Relaxed structures: SrNi2Ge

Films of SrNi2Ge with (11-20) faces were cut to different thicknesses. Each has the bulk's composition, and bare surfaces. Indices refer to the conventional cell of the ordered crystal (R-3m). The in-plane lattice was held at the bulk's, and all atoms relaxed.

The (11-20) surface of SrNi2Ge (R-3m), 4.1 Å film, relaxed in r2SCAN:
8
Lattice="7.0584 -0.0281 0 -2.2845 5.2753 0 0 0 15.0394" pbc="T T F"
Ni 4.556 0.624 6.539
Sr 2.387 2.624 6.459
Ni 0.218 4.623 6.539
Ge -1.142 2.638 6.557
Ge 3.529 -0.014 8.482
Ni 4.89 1.972 8.501
Ni -0.116 3.275 8.501
Sr 0 0 8.58

The (11-20) surface of SrNi2Ge (R-3m), 4.1 Å film, relaxed in PBEsol:
8
Lattice="7.0017 -0.0062 0 -2.25 5.229 0 0 0 15.0394" pbc="T T F"
Ni 4.529 0.626 6.541
Ge -1.125 2.614 6.547
Sr 2.376 2.611 6.492
Ni 0.223 4.596 6.541
Sr 0 0 8.547
Ge 3.501 -0.003 8.493
Ni 4.849 1.979 8.499
Ni -0.097 3.244 8.499

The (11-20) surface of SrNi2Ge (R-3m), 6.1 Å film, relaxed in r2SCAN:
12
Lattice="7.0584 -0.0281 0 -2.2845 5.2753 0 0 0 17.0788" pbc="T T F"
Sr 2.387 2.624 6.275
Ge -1.142 2.638 6.535
Ni 4.525 0.703 6.601
Ni 0.249 4.545 6.601
Sr 0 0 8.539
Ge 3.529 -0.014 8.539
Ni 4.797 2.075 8.539
Ni -0.023 3.173 8.539
Ni 4.525 0.703 10.478
Ge -1.142 2.638 10.544
Ni 0.249 4.545 10.478
Sr 2.387 2.624 10.804

The (11-20) surface of SrNi2Ge (R-3m), 6.1 Å film, relaxed in PBEsol:
12
Lattice="7.0017 -0.0062 0 -2.25 5.229 0 0 0 17.0788" pbc="T T F"
Sr 2.376 2.611 6.324
Ge -1.125 2.614 6.537
Ni 4.503 0.7 6.6
Ni 0.249 4.523 6.6
Sr 0 0 8.539
Ge 3.501 -0.003 8.539
Ni 4.753 2.081 8.539
Ni -0.002 3.141 8.539
Ni 4.503 0.7 10.479
Ge -1.125 2.614 10.542
Ni 0.249 4.523 10.479
Sr 2.376 2.611 10.755

The (11-20) surface of SrNi2Ge (R-3m), 8.2 Å film, relaxed in r2SCAN:
16
Lattice="7.0584 -0.0281 0 -2.2845 5.2753 0 0 0 19.1183" pbc="T T F"
Sr 2.387 2.624 6.193
Ge -1.142 2.638 6.529
Ni 4.505 0.707 6.596
Ni 0.269 4.54 6.596
Sr 0 0 8.421
Ge 3.529 -0.014 8.574
Ni 4.825 2.017 8.562
Ni -0.051 3.23 8.562
Ge -1.142 2.638 10.544
Ni 4.62 0.579 10.556
Ni 0.154 4.668 10.556
Sr 2.387 2.624 10.697
Ni 4.941 1.888 12.522
Ni -0.167 3.359 12.522
Ge 3.529 -0.014 12.589
Sr 0 0 12.925

The (11-20) surface of SrNi2Ge (R-3m), 8.2 Å film, relaxed in PBEsol:
16
Lattice="7.0017 -0.0062 0 -2.25 5.229 0 0 0 19.1183" pbc="T T F"
Sr 2.376 2.611 6.271
Ge -1.125 2.614 6.536
Ni 4.487 0.703 6.601
Ni 0.265 4.52 6.601
Sr 0 0 8.433
Ge 3.501 -0.003 8.577
Ni 4.78 2.026 8.565
Ni -0.028 3.197 8.565
Ge -1.125 2.614 10.541
Ni 4.597 0.579 10.554
Ni 0.154 4.643 10.554
Sr 2.376 2.611 10.685
Ni 4.891 1.902 12.517
Ni -0.139 3.32 12.517
Ge 3.501 -0.003 12.582
Sr 0 0 12.847
